La3ScBr3 (Pm-3m)

This crystal was built from La3GaBr3 (Pm-3m) by replacing Ga by Sc.

How was it computed?
VASP relaxed the cell in PBE, with PBE PAW potentials (Sc_sv, Br, La), a 500 eV cutoff, Gaussian smearing of 0.1 eV. A copy was also relaxed with the machine-learned potential PET-OMat-S.

Computing times, on virtual CPUs of a shared server
Method | k-points | Work | Runs | Total CPU time
PBE (VASP) | 6×6×6 | 5 cells of 7 atoms, relaxed | 24 | 2.3 h
PET-OMat-S | n/a | 5 cells of 7 atoms, relaxed, some with phonons and elastic constants | 50 | 0.3 min
This crystal was computed as one of a series. A total includes any relaxation, mostly from another method's geometry, and further runs for band edges, spin states, other properties or references, whose cells and meshes can differ.

The density of states is a broadened average over interpolated bands, and can be 20% or more from the value at the Fermi level itself. The formation energy's elemental references include the Br2 molecule.

What does the calculation predict?
Property | PBE | PET-OMat-S
Formation energy (eV/atom) | −1.000 | −1.018
Volume per atom (Å³) | 34.59 | 34.44
Bulk modulus (GPa) | n/a | 34
Density of states at E_F (states/eV per atom) | 1.35 | n/a

It has no band gap in PBE, and the states at the Fermi level are mainly Sc d and La d.

What is known of its stability?
At 0 K, PET-OMat-S finds no imaginary vibration in a supercell of 56 atoms.

Where are the atoms?
The crystal is cubic (Pm-3m). Its primitive cell in POSCAR format:
La3ScBr3
1.0
6.2328 0 0
0 6.2328 0
0 0 6.2328
Sc Br La
1 3 3
Direct
0.5 0.5 0.5
0 0 0.5
0.5 0 0
0 0.5 0
0 0.5 0.5
0.5 0 0.5
0.5 0.5 0